Trigonal CuY2S3 from first principles

This crystal was derived from MgY2S3 (P-3m1) by replacing Mg by Cu.

Method
The geometry is from r2SCAN (our DFT code, 500 eV cutoff) under symmetry constraints. Values from PBEsol (our DFT code) follow a separate relaxation.

Computing times, on virtual CPUs of a shared AMD EPYC server
Method | k-points | One run
r2SCAN (our DFT code) | 11×11×4 | 30 s on 1 CPU
PBEsol (our DFT code) | 11×11×4 | 17 s on 1 CPU
SCAN (GPAW) | 11×11×4 | not given
TM (VASP) | 11×11×4 | not given
One run is the wall time to compute the 6-atom cell from scratch, at fixed geometry with those k-points, plus any analysis of its bands, orbitals and charges, which differs between methods.

A machine-learned potential finds that this structure, once disturbed, distorts and gains at least 114 meV per atom. The formation energy's elemental references include the S8 molecule. The plasma energy is the unscreened one, from the bands' slopes on the Fermi surface, which was sampled on a fine grid of its own, and not on the k-mesh. It is not the plasmon's energy, which is shifted by transitions between bands. Among metals that have been measured, Drude fits to optical data mostly come within 10% of such values for simple and noble metals. They are up to about 40% lower for transition metals and their compounds, and lower still for strongly correlated ones. The mean over directions is a root mean square, and can be far from the value in any one direction: here the values in the basal plane and along c differ by a factor of up to 3.8. The product ρλ of resistivity and mean free path follows from the Fermi surface alone, which was sampled on a fine grid of its own, and not on the k-mesh. It assumes one mean free path λ for all electrons, and gives neither ρ nor λ by itself. The smaller it is, the less resistivity a thin film's or wire's surfaces add. As a guide to real films it is rough: among metals that have been measured, fits to resistivity against thickness match it for some, and are larger for most, at times tenfold. The mean over directions is a harmonic one, and can be far from the value in any one direction: here the values in the basal plane and along c differ more than tenfold.

Structure
The crystal is trigonal (P-3m1). Its primitive cell in JSON:
{"lattice_angstrom": [[3.8759, 0.0, 0.0], [-1.9379, 3.3566, 0.0], [0.0, 0.0, 9.1062]], "species": ["Cu", "S", "S", "S", "Y", "Y"], "fractional": [[0.0, 0.0, 0.0], [0.0, 0.0, 0.5], [0.3333, 0.6667, 0.8504], [0.6667, 0.3333, 0.1496], [0.3333, 0.6667, 0.3191], [0.6667, 0.3333, 0.6809]]}

Stability
At 0 K, PBEsol finds it unstable against strain.

Properties
Property | r2SCAN | PBEsol
Formation energy (eV/atom) | −1.732 | −1.563
Volume per atom (Å³) | 19.75 | 18.91
Drude plasma energy (mean over directions), in eV | 3.35 | 3.39
Resistivity times mean free path, ρλ (mean over directions), in 10⁻¹⁶ Ω m² | 26.4 | 25.4

It has no band gap in r2SCAN, and the states at the Fermi level are mainly Y d.